Relaxed structures: Li2YO6I

Films of Li2YO6I with (11-20) faces were cut to different thicknesses. Each has the bulk's composition, and bare surfaces. Indices refer to the conventional cell of the ordered crystal (R-3). The in-plane lattice was held at the bulk's, and all atoms relaxed.

Li2YO6I (R-3), relaxed in HSE06:
{"group": "R-3", "cell": {"a": 5.129, "c": 15.131}, "sites": [["I", "3b", 0, 0, 0.5], ["Li", "6c", 0, 0, 0.1997], ["O", "18f", 0.0221, 0.3101, 0.5699], ["Y", "3a", 0, 0, 0]]}

The (11-20) surface of Li2YO6I (R-3), 5.1 Å film, relaxed in HSE06:
20
Lattice="7.7786 -0.0148 0 -1.0082 5.762 0 0 0 17.6074" pbc="T T F"
O 3.609 1.147 6.564
O 0.164 4.179 6.636
Li 5.232 0.371 6.759
Li 1.607 5.454 6.993
O 5.45 3.513 7.342
O 6.704 1.292 7.747
I 7.139 3.092 7.811
Y 3.311 2.431 8.015
O 3.173 4.735 8.16
O 1.006 2.454 8.437
O 2.38 0.42 9.17
O 6.983 3.886 9.447
Y 0.074 0.443 9.593
I 3.017 5.528 9.797
O 4.46 1.566 9.86
O 4.705 5.107 10.265
Li 0.77 3.182 10.614
Li 5.932 2.488 10.849
O -0.224 1.726 11.043
O 2.213 4.457 10.971

The (11-20) surface of Li2YO6I (R-3), 5.1 Å film, relaxed in PBEsol:
20
Lattice="7.7891 -0.0003 0 -0.9988 5.7644 0 0 0 17.6074" pbc="T T F"
O 3.6 1.235 6.579
O 0.131 4.269 6.697
Li 5.203 0.395 6.768
Li 1.589 5.534 7.007
O 5.426 3.587 7.436
O 6.684 1.301 7.741
I 7.139 3.123 7.849
Y 3.325 2.473 8.074
O 3.154 4.767 8.065
O 1.018 2.426 8.442
O 2.377 0.456 9.165
Y 0.07 0.409 9.533
O 7.031 3.879 9.543
I 3.046 5.523 9.758
O 4.5 1.581 9.866
O 4.759 5.059 10.171
Li 0.807 3.112 10.6
Li 5.981 2.487 10.84
O 2.265 4.377 10.911
O -0.205 1.647 11.029

The (11-20) surface of Li2YO6I (R-3), 5.1 Å film, relaxed in r2SCAN:
20
Lattice="7.7934 -0.0139 0 -1.0095 5.7727 0 0 0 17.6074" pbc="T T F"
O 3.602 1.233 6.569
Li 5.207 0.387 6.748
O 0.127 4.283 6.715
Li 1.588 5.537 6.987
O 5.444 3.591 7.436
O 6.672 1.312 7.738
I 7.144 3.115 7.847
Y 3.334 2.479 8.064
O 3.142 4.785 8.077
O 1.008 2.433 8.415
O 2.384 0.447 9.192
Y 0.058 0.4 9.543
O 7.034 3.854 9.531
I 3.032 5.523 9.761
O 4.514 1.554 9.87
O 4.732 5.047 10.171
Li 0.795 3.115 10.62
Li 5.979 2.479 10.86
O 2.256 4.369 10.893
O -0.21 1.646 11.038

The (11-20) surface of Li2YO6I (R-3), 7.7 Å film, relaxed in HSE06:
30
Lattice="7.7786 -0.0148 0 -1.0082 5.762 0 0 0 20.1787" pbc="T T F"
O 0.078 4.035 6.468
O 3.302 1.021 6.615
O 5.6 2.707 6.868
Li 5.026 0.572 7.213
Li 1.181 5.553 7.248
Y 3.344 2.741 7.562
I 7.238 2.826 7.643
O 7.042 1.045 8.107
O 1.185 2.675 8.314
O 3.551 4.957 8.549
O 6.647 3.691 9.134
O 4.086 1.692 9.339
O 1.117 5.538 9.407
Li 1.136 3.457 10.001
Y 0 0 10.089
I 3.889 -0.007 10.089
Li 5.634 2.29 10.178
O 5.653 0.209 10.771
O 2.684 4.055 10.84
O 0.123 2.056 11.045
O 3.22 0.79 11.63
O 5.586 3.072 11.865
O -0.272 4.702 12.072
I -0.467 2.922 12.536
Y 3.427 3.006 12.617
Li 5.589 0.195 12.93
Li 1.744 5.175 12.966
O 1.17 3.04 13.311
O 3.468 4.726 13.564
O 6.692 1.713 13.71

The (11-20) surface of Li2YO6I (R-3), 7.7 Å film, relaxed in PBEsol:
30
Lattice="7.7891 -0.0003 0 -0.9988 5.7644 0 0 0 20.1787" pbc="T T F"
O -0.008 4.154 6.482
O 3.313 1.059 6.639
O 5.586 2.658 6.828
Li 5.064 0.613 7.189
Li 1.189 5.586 7.286
Y 3.369 2.775 7.611
I 7.235 2.867 7.627
O 7.052 1.069 8.161
O 1.208 2.732 8.271
O 3.588 4.989 8.522
O 6.628 3.715 9.156
O 4.095 1.743 9.38
O 1.113 5.554 9.383
Li 1.093 3.489 9.992
Y 0 0 10.089
I 3.895 0 10.089
Li 5.697 2.275 10.186
O 5.677 0.21 10.796
O 2.696 4.021 10.798
O 0.162 2.049 11.023
O 3.202 0.776 11.657
O 5.582 3.032 11.908
O -0.262 4.695 12.018
I -0.445 2.897 12.551
Y 3.422 2.989 12.568
Li 5.601 0.178 12.893
Li 1.726 5.152 12.99
O 1.204 3.106 13.351
O 3.478 4.705 13.54
O 6.798 1.61 13.696

The (11-20) surface of Li2YO6I (R-3), 7.7 Å film, relaxed in r2SCAN:
30
Lattice="7.7934 -0.0139 0 -1.0095 5.7727 0 0 0 20.1787" pbc="T T F"
O 0.122 4.048 6.483
O 3.327 1.022 6.616
O 5.62 2.726 6.844
Li 5.063 0.578 7.215
Li 1.189 5.578 7.276
Y 3.352 2.758 7.557
I 7.261 2.823 7.64
O 7.018 1.033 8.12
O 1.194 2.627 8.337
O 3.581 4.964 8.549
O 6.664 3.698 9.139
O 4.095 1.707 9.338
O 1.119 5.532 9.384
Li 1.123 3.467 10.007
Y 0 0 10.089
I 3.897 -0.007 10.089
Li 5.661 2.291 10.172
O 5.665 0.226 10.795
O 2.689 4.052 10.84
O 0.12 2.061 11.04
O 3.203 0.795 11.629
O 5.59 3.131 11.842
O -0.234 4.726 12.058
I -0.477 2.935 12.539
Y 3.432 3.001 12.622
Li 5.595 0.181 12.903
Li 1.721 5.181 12.964
O 1.164 3.033 13.335
O 3.457 4.736 13.563
O 6.662 1.71 13.695

The (11-20) surface of Li2YO6I (R-3), 10.3 Å film, relaxed in HSE06:
40
Lattice="7.7786 -0.0148 0 -1.0082 5.762 0 0 0 22.75" pbc="T T F"
O 3.321 0.937 6.604
O 0.741 3.532 6.694
O 5.82 2.931 6.752
Li 5.044 0.497 7.225
Li 1.361 5.342 7.225
Y 3.016 2.571 7.628
I 7.282 2.702 7.746
O 6.923 0.914 7.957
O 3.617 4.718 8.497
O 1.037 2.225 8.798
O 6.739 3.766 9.12
O 4.286 1.552 9.211
O 1.265 5.432 9.323
Y 0.178 0.291 10.004
I 3.023 5.634 10.005
Li 5.074 3.2 10.158
Li 0.898 3.541 10.248
O 4.771 5.63 10.676
O 2.722 3.999 10.934
O 0.076 2.108 11.282
O 3.31 0.766 11.468
O -0.345 4.637 11.816
O 5.384 2.991 12.074
Li 1.479 5.095 12.502
Li 5.081 5.421 12.592
Y 3.207 2.582 12.746
I 7.132 2.987 12.745
O 1.112 3.203 13.427
O 6.878 1.307 13.539
O 3.417 4.855 13.63
O 2.348 0.649 13.952
O 6.539 3.903 14.253
O 4.241 1.945 14.793
I 3.881 0.157 15.004
Y 0.369 0.303 15.122
Li 6.12 2.362 15.525
Li 1.016 3.294 15.525
O 4.336 5.69 15.998
O 0.064 1.937 16.146
O 1.636 5.103 16.056

The (11-20) surface of Li2YO6I (R-3), 10.3 Å film, relaxed in PBEsol:
40
Lattice="7.7891 -0.0003 0 -0.9988 5.7644 0 0 0 22.75" pbc="T T F"
O 3.309 0.975 6.606
O 5.831 2.913 6.738
O 0.778 3.532 6.707
Li 5.047 0.559 7.217
Li 1.348 5.372 7.226
Y 2.987 2.601 7.652
I 7.298 2.705 7.761
O 6.928 0.893 7.992
O 3.661 4.731 8.463
O 1.06 2.198 8.834
O 6.754 3.799 9.146
O 4.296 1.593 9.199
O 1.267 5.415 9.301
Y 0.187 0.289 10.016
I 3.047 5.651 9.991
Li 5.047 3.281 10.151
Li 0.904 3.554 10.249
O 4.814 5.631 10.677
O 2.75 3.982 10.923
O 0.098 2.109 11.279
O 3.298 0.773 11.471
O -0.353 4.665 11.827
O 5.371 3.015 12.073
Li 1.492 5.093 12.501
Li 5.138 5.366 12.599
Y 3.208 2.593 12.734
I 7.139 2.995 12.759
O 1.13 3.232 13.449
O 6.888 1.289 13.551
O 3.431 4.847 13.604
O 2.335 0.685 13.916
O 6.525 3.915 14.287
O 4.256 1.989 14.758
I 3.886 0.177 14.989
Y 0.408 0.281 15.098
Li 6.137 2.322 15.533
Li 1.048 3.274 15.524
O 1.619 5.114 16.043
O 4.355 5.733 16.012
O 0.086 1.907 16.144

The (11-20) surface of Li2YO6I (R-3), 10.3 Å film, relaxed in r2SCAN:
40
Lattice="7.7934 -0.0139 0 -1.0095 5.7727 0 0 0 22.75" pbc="T T F"
O 3.315 0.927 6.6
O 0.71 3.54 6.682
O 5.787 2.903 6.787
Li 5.054 0.503 7.222
Li 1.306 5.363 7.22
Y 3.026 2.585 7.611
I 7.283 2.694 7.76
O 6.938 0.887 7.97
O 3.664 4.719 8.497
O 1.053 2.222 8.802
O 6.753 3.772 9.145
O 4.298 1.564 9.199
O 1.271 5.417 9.296
Y 0.193 0.289 10.019
I 3.036 5.647 9.998
Li 5.04 3.26 10.14
Li 0.906 3.55 10.237
O 4.788 5.647 10.693
O 2.735 3.992 10.927
O 0.108 2.117 11.292
O 3.284 0.762 11.458
O -0.353 4.66 11.823
O 5.388 2.991 12.057
Li 1.477 5.102 12.513
Li 5.136 5.378 12.61
Y 3.199 2.59 12.731
I 7.14 2.991 12.752
O 1.112 3.235 13.454
O 6.888 1.301 13.551
O 3.423 4.866 13.605
O 2.339 0.658 13.948
O 6.512 3.919 14.253
O 4.248 1.978 14.78
I 3.903 0.172 14.99
Y 0.366 0.294 15.139
Li 6.132 2.362 15.528
Li 1.076 3.289 15.53
O 4.389 5.735 15.963
O 1.673 5.112 16.068
O 0.077 1.952 16.15
